Relaxed structures: PbSnSSe

One point defect at a time was put into PbSnSSe: Sn-on-Se antisite; Se-on-Sn antisite. The perfect cell has 28 atoms. Its lattice was held, and the atoms relaxed.

A neutral Sn-on-Se antisite in PbSnSSe (R3m), 28-atom cell, spin-polarized, relaxed in PBE (GPAW):
{"group": "R3", "cell": {"a": 11.266, "c": 20.99}, "sites": [["Pb", "3a", 0, 0, 0.5743], ["Pb", "9b", 0.0491, 0.2373, 0.2416], ["Pb", "9b", 0.1478, 0.7084, 0.5802], ["S", "3a", 0, 0, 0.3205], ["S", "9b", 0.0473, 0.2378, 0.9897], ["S", "9b", 0.1559, 0.7207, 0.3227], ["Se", "9b", 0.0463, 0.237, 0.4806], ["Se", "9b", 0.1413, 0.7107, 0.8185], ["Sn", "3a", 0, 0, 0.0752], ["Sn", "3a", 0, 0, 0.8179], ["Sn", "9b", 0.0409, 0.2301, 0.7329], ["Sn", "9b", 0.1467, 0.7183, 0.0712]]}

A neutral Se-on-Sn antisite in PbSnSSe (R3m), 28-atom cell, relaxed in PBE (GPAW):
{"group": "R3", "cell": {"a": 11.266, "c": 20.99}, "sites": [["Pb", "3a", 0, 0, 0.2888], ["Pb", "9b", 0.0469, 0.2406, 0.9589], ["Pb", "9b", 0.1466, 0.7134, 0.2963], ["S", "3a", 0, 0, 0.035], ["S", "9b", 0.0499, 0.247, 0.6987], ["S", "9b", 0.142, 0.7123, 0.0302], ["Se", "3a", 0, 0, 0.5262], ["Se", "3a", 0, 0, 0.8447], ["Se", "9b", 0.0478, 0.2387, 0.1935], ["Se", "9b", 0.1357, 0.7208, 0.5257], ["Sn", "9b", 0.0413, 0.2334, 0.449], ["Sn", "9b", 0.1496, 0.7192, 0.7828]]}
